Relaxed structures: WMo3N4

Biaxial strain was applied to WMo3N4 in the (0001) plane. Positive strain is tensile. The atoms and the rest of the lattice relaxed, so that the only stress is the imposed one.

WMo3N4 (P-3m1), -2% biaxial strain in the (0001) plane, relaxed in PBE:
{"group": "P-3m1", "cell": {"a": 2.8, "c": 11.594}, "sites": [["Mo", "1a", 0, 0, 0], ["Mo", "2c", 0, 0, 0.2486], ["N", "2d", "1/3", "2/3", 0.6291], ["N", "2d", "1/3", "2/3", 0.8714], ["W", "1b", 0, 0, 0.5]]}

WMo3N4 (P-3m1), -1% biaxial strain in the (0001) plane, relaxed in PBE:
{"group": "P-3m1", "cell": {"a": 2.829, "c": 11.526}, "sites": [["Mo", "1a", 0, 0, 0], ["Mo", "2c", 0, 0, 0.2486], ["N", "2d", "1/3", "2/3", 0.6289], ["N", "2d", "1/3", "2/3", 0.8714], ["W", "1b", 0, 0, 0.5]]}

WMo3N4 (P-3m1), +1% biaxial strain in the (0001) plane, relaxed in PBE:
{"group": "P-3m1", "cell": {"a": 2.886, "c": 11.397}, "sites": [["Mo", "1a", 0, 0, 0], ["Mo", "2c", 0, 0, 0.2486], ["N", "2d", "1/3", "2/3", 0.6284], ["N", "2d", "1/3", "2/3", 0.8715], ["W", "1b", 0, 0, 0.5]]}

WMo3N4 (P-3m1), +2% biaxial strain in the (0001) plane, relaxed in PBE:
{"group": "P-3m1", "cell": {"a": 2.914, "c": 11.334}, "sites": [["Mo", "1a", 0, 0, 0], ["Mo", "2c", 0, 0, 0.2486], ["N", "2d", "1/3", "2/3", 0.6281], ["N", "2d", "1/3", "2/3", 0.8716], ["W", "1b", 0, 0, 0.5]]}

WMo3N4 (P-3m1), +2% biaxial strain in the (0001) plane, other dimensions held, relaxed in PBE:
{"group": "P-3m1", "cell": {"a": 2.914, "c": 11.46}, "sites": [["Mo", "1a", 0, 0, 0], ["Mo", "2c", 0, 0, 0.2486], ["N", "2d", "1/3", "2/3", 0.6283], ["N", "2d", "1/3", "2/3", 0.8713], ["W", "1b", 0, 0, 0.5]]}
